Monoclinic Ag2SnBr4 from first principles

Ag2SnBr4 was modelled from Ag2PbBr4 (C2/m) by replacing Pb by Sn.

Method
Structure relaxed by PBEsol in the program VASP. Also run on that structure: the hybrid HSE06 (VASP). Relaxed separately: the machine-learned potential PET-OMat-S.

Computing times, on virtual CPUs of a shared Intel Xeon server
Method | k-points | One run
PBEsol (VASP) | 6×6×4 | 2.9 min on 1 CPU
OFR2 (VASP) | 6×6×4 | 2.3 min on 2 CPUs
r2SCAN (VASP) | 6×6×4 | 3.8 min on 4 CPUs
HSE06 (VASP) | 4×4×2 | 4.2 min on 16 CPUs
M06-SX (VASP) | 4×4×2 | 3.2 min on 16 CPUs
PET-OMat-S | n/a | under 1 s on 1 CPU
One run is the wall time to compute the 7-atom cell from scratch, at fixed geometry with those k-points, plus any analysis of its bands, orbitals and charges, which differs between methods.

The formation energy's elemental references include the Br2 molecule.

Structure
The crystal is monoclinic (C2/m). Its primitive cell in POSCAR format:
Ag2SnBr4
1.0
6.2224 -2.2102 -0.001
6.2224 2.2102 -0.001
-1.6762 0 7.5459
Br Ag Sn
4 2 1
Direct
0.1296 0.1296 0.3728
0.8704 0.8704 0.6272
0.3703 0.3703 0.1101
0.6297 0.6297 0.8899
0.3789 0.3789 0.4475
0.6211 0.6211 0.5525
0 0 0

Sn has 6 Br at 2.97 to 2.98 Å.

Properties
Property | Method and value
Band gap (eV) | PBEsol gives 1.90, HSE06 gives 2.89
Formation energy (eV/atom) | PBEsol gives −0.598, PET-OMat-S gives −0.656
Volume per atom (Å³) | PBEsol gives 29.65, PET-OMat-S gives 32.95
Bulk modulus (GPa) | PET-OMat-S gives 14
Harmonic-mean electron mass (m_e) | PBEsol gives 0.447
Harmonic-mean hole mass (m_e) | PBEsol gives 1.10

In PBEsol the gap is indirect; the valence edge is mainly Br p and Ag d; the conduction edge is mainly Sn p and Ag s. The tight-binding model GFN1-xTB disagrees on the harmonic-mean electron mass, giving 1.497 m_e. Local-orbital LDA in the program SIESTA has no result, as it relaxes the parent to another structure.

Stability
At 0 K, PET-OMat-S finds a vibration that is very soft or unstable.